Relaxed structures: PbTiO3

A uniaxial stress strained PbTiO3 along [100]. Positive strain is tensile. The atoms and the rest of the lattice relaxed, so that the only stress is the imposed one.

PbTiO3 (P4mm), -2% uniaxial strain along [100], relaxed in r2SCAN (our DFT code) (doubtful: two programs disagree under PBEsol):
{"group": "Pmm2", "cell": {"a": 3.765, "b": 3.851, "c": 4.598}, "sites": [["O", "1b", 0, 0.5, 0.3688], ["O", "1c", 0.5, 0, 0.3773], ["O", "1d", 0.5, 0.5, 0.8602], ["Pb", "1a", 0, 0, 0.0309], ["Ti", "1d", 0.5, 0.5, 0.4817]]}

PbTiO3 (P4mm), -2% uniaxial strain along [100], relaxed in PBEsol (our DFT code) (doubtful: two programs disagree under PBEsol):
{"group": "Pmm2", "cell": {"a": 3.782, "b": 3.846, "c": 4.45}, "sites": [["O", "1b", 0, 0.5, 0.3723], ["O", "1c", 0.5, 0, 0.3789], ["O", "1d", 0.5, 0.5, 0.8704], ["Pb", "1a", 0, 0, 0.0202], ["Ti", "1d", 0.5, 0.5, 0.477]]}

PbTiO3 (P4mm), -2% uniaxial strain along [100], relaxed in mBEEF (VASP):
{"group": "Pmm2", "cell": {"a": 3.723, "b": 3.831, "c": 4.881}, "sites": [["O", "1b", 0, 0.5, 0.3662], ["O", "1c", 0.5, 0, 0.376], ["O", "1d", 0.5, 0.5, 0.8393], ["Pb", "1a", 0, 0, 0.0504], ["Ti", "1d", 0.5, 0.5, 0.4869]]}

PbTiO3 (P4mm), -1% uniaxial strain along [100], relaxed in r2SCAN (our DFT code) (doubtful: two programs disagree under PBEsol):
{"group": "Pmm2", "cell": {"a": 3.804, "b": 3.845, "c": 4.544}, "sites": [["O", "1b", 0, 0.5, 0.3719], ["O", "1c", 0.5, 0, 0.3758], ["O", "1d", 0.5, 0.5, 0.8629], ["Pb", "1a", 0, 0, 0.0285], ["Ti", "1d", 0.5, 0.5, 0.4798]]}

PbTiO3 (P4mm), -1% uniaxial strain along [100], relaxed in PBEsol (our DFT code) (doubtful: two programs disagree under PBEsol):
{"group": "Pmm2", "cell": {"a": 3.821, "b": 3.852, "c": 4.357}, "sites": [["O", "1b", 0, 0.5, 0.3761], ["O", "1c", 0.5, 0, 0.379], ["O", "1d", 0.5, 0.5, 0.8759], ["Pb", "1a", 0, 0, 0.0147], ["Ti", "1d", 0.5, 0.5, 0.4731]]}

PbTiO3 (P4mm), -1% uniaxial strain along [100], relaxed in mBEEF (VASP):
{"group": "Pmm2", "cell": {"a": 3.761, "b": 3.815, "c": 4.864}, "sites": [["O", "1b", 0, 0.5, 0.3689], ["O", "1c", 0.5, 0, 0.3735], ["O", "1d", 0.5, 0.5, 0.8396], ["Pb", "1a", 0, 0, 0.0504], ["Ti", "1d", 0.5, 0.5, 0.4863]]}

PbTiO3 (P4mm), +1% uniaxial strain along [100], relaxed in r2SCAN (our DFT code) (doubtful: two programs disagree under PBEsol):
{"group": "Pmm2", "cell": {"a": 3.841, "b": 3.88, "c": 4.425}, "sites": [["O", "1b", 0, 0.5, 0.626], ["O", "1c", 0.5, 0, 0.6227], ["O", "1d", 0.5, 0.5, 0.131], ["Pb", "1a", 0, 0, 0.9766], ["Ti", "1d", 0.5, 0.5, 0.5249]]}

PbTiO3 (P4mm), +1% uniaxial strain along [100], relaxed in PBEsol (our DFT code) (doubtful: two programs disagree under PBEsol):
{"group": "Pmm2", "cell": {"a": 3.863, "b": 3.898, "c": 4.194}, "sites": [["O", "1b", 0, 0.5, 0.6196], ["O", "1c", 0.5, 0, 0.6169], ["O", "1d", 0.5, 0.5, 0.114], ["Pb", "1a", 0, 0, 0.9955], ["Ti", "1d", 0.5, 0.5, 0.5352]]}

PbTiO3 (P4mm), +1% uniaxial strain along [100], relaxed in mBEEF (VASP):
{"group": "Pmm2", "cell": {"a": 3.785, "b": 3.837, "c": 4.827}, "sites": [["O", "1b", 0, 0.5, 0.6307], ["O", "1c", 0.5, 0, 0.6265], ["O", "1d", 0.5, 0.5, 0.1595], ["Pb", "1a", 0, 0, 0.9496], ["Ti", "1d", 0.5, 0.5, 0.5149]]}

PbTiO3 (P4mm), +2% uniaxial strain along [100], relaxed in r2SCAN (our DFT code) (doubtful: two programs disagree under PBEsol):
{"group": "Pmm2", "cell": {"a": 3.842, "b": 3.919, "c": 4.359}, "sites": [["O", "1b", 0, 0.5, 0.6261], ["O", "1c", 0.5, 0, 0.6203], ["O", "1d", 0.5, 0.5, 0.1274], ["Pb", "1a", 0, 0, 0.9798], ["Ti", "1d", 0.5, 0.5, 0.5276]]}

PbTiO3 (P4mm), +2% uniaxial strain along [100], relaxed in PBEsol (our DFT code) (doubtful: two programs disagree under PBEsol):
{"group": "Pmm2", "cell": {"a": 3.862, "b": 3.937, "c": 4.143}, "sites": [["O", "1b", 0, 0.5, 0.6194], ["O", "1c", 0.5, 0, 0.6142], ["O", "1d", 0.5, 0.5, 0.1109], ["Pb", "1a", 0, 0, 0.9985], ["Ti", "1d", 0.5, 0.5, 0.5382]]}

PbTiO3 (P4mm), +2% uniaxial strain along [100], relaxed in mBEEF (VASP):
{"group": "Pmm2", "cell": {"a": 3.775, "b": 3.875, "c": 4.803}, "sites": [["O", "1b", 0, 0.5, 0.6323], ["O", "1c", 0.5, 0, 0.6245], ["O", "1d", 0.5, 0.5, 0.159], ["Pb", "1a", 0, 0, 0.9495], ["Ti", "1d", 0.5, 0.5, 0.5159]]}

PbTiO3 (P4mm), +2% uniaxial strain along [100], other dimensions held, relaxed in r2SCAN (our DFT code) (doubtful: two programs disagree under PBEsol):
{"group": "Pmm2", "cell": {"a": 3.842, "b": 3.919, "c": 4.487}, "sites": [["O", "1b", 0, 0.5, 0.6285], ["O", "1c", 0.5, 0, 0.6227], ["O", "1d", 0.5, 0.5, 0.1371], ["Pb", "1a", 0, 0, 0.9691], ["Ti", "1d", 0.5, 0.5, 0.5237]]}

PbTiO3 (P4mm), +2% uniaxial strain along [100], other dimensions held, relaxed in PBEsol (our DFT code) (doubtful: two programs disagree under PBEsol):
{"group": "Pmm2", "cell": {"a": 3.86, "b": 3.937, "c": 4.265}, "sites": [["O", "1b", 0, 0.5, 0.6236], ["O", "1c", 0.5, 0, 0.618], ["O", "1d", 0.5, 0.5, 0.1212], ["Pb", "1a", 0, 0, 0.9859], ["Ti", "1d", 0.5, 0.5, 0.5325]]}

PbTiO3 (P4mm), +2% uniaxial strain along [100], other dimensions held, relaxed in mBEEF (VASP):
{"group": "Pmm2", "cell": {"a": 3.799, "b": 3.875, "c": 4.848}, "sites": [["O", "1b", 0, 0.5, 0.6317], ["O", "1c", 0.5, 0, 0.6261], ["O", "1d", 0.5, 0.5, 0.163], ["Pb", "1a", 0, 0, 0.9446], ["Ti", "1d", 0.5, 0.5, 0.5157]]}
